Computed properties of SrMgCu2Hg2 (P-3m1)

This crystal was built from SrMgAu2Zn2 (P-3m1) by replacing Au by Cu, then replacing Zn by Hg.

We optimised the atoms and lattice with plane-wave r2SCAN in our DFT code, keeping the symmetry. For comparison we relaxed it with the hybrid HSE06 (our DFT code), PBEsol (our DFT code) and r2SCAN+SOC (our DFT code).

Computing times, on virtual CPUs of a shared AMD EPYC server
Method | k-points | One run
r2SCAN (our DFT code) | 11×11×6 | 61 s on 1 CPU
r2SCAN (GPAW) | 11×11×6 | not given
PBEsol (our DFT code) | 11×11×6 | 58 s on 1 CPU
r2SCAN-L (VASP) | 11×11×6 | not given
r2SCAN+SOC (our DFT code) | 11×11×6 | 70 s on 2 CPUs
HSE06 (our DFT code) | 9×9×5 | 47 s on 8 CPUs
HSE12s (our DFT code) | 9×9×5 | 50 s on 8 CPUs
One run is the wall time to compute the 6-atom cell from scratch, at fixed geometry with those k-points, plus any analysis of its bands, orbitals and charges, which differs between methods.

HSE06 tends to make a metal's bands too wide and its moments too large, so a GGA is often nearer to measurement. The density of states is a broadened average over interpolated bands, and can be 20% or more from the value at the Fermi level itself.

{"space_group": "P-3m1 (No. 164)", "abc_angstrom": [4.523, 4.523, 7.322], "angles": [90, 90, 120], "sites": [["Mg", "1b", 0, 0, 0.5], ["Hg", "2d", 0.6667, 0.3333, 0.2968], ["Sr", "1a", 0, 0, 0], ["Cu", "2d", 0.3333, 0.6667, 0.3227]]}

Property | r2SCAN | HSE06 | PBEsol | r2SCAN+SOC
Formation energy (eV/atom) | −0.231 | −0.259 | −0.243 | −0.283
Volume per atom (Å³) | 21.62 | 22.26 | 21.07 | 21.43
Bulk modulus (GPa) | n/a | 50 | 59 | n/a
Density of states at E_F (states/eV per atom) | 0.40 | 0.35 | 0.41 | 0.40
Shear modulus (GPa) | n/a | 20 | 23 | n/a
Debye temperature from elasticity (K) | n/a | 187 | 198 | n/a
Highest phonon at Γ (cm⁻¹) | 202 | 193 | 205 | n/a

It has no band gap in r2SCAN. It has none in HSE06 or HSE12s either.

At 0 K, r2SCAN finds no imaginary vibration at the zone centre.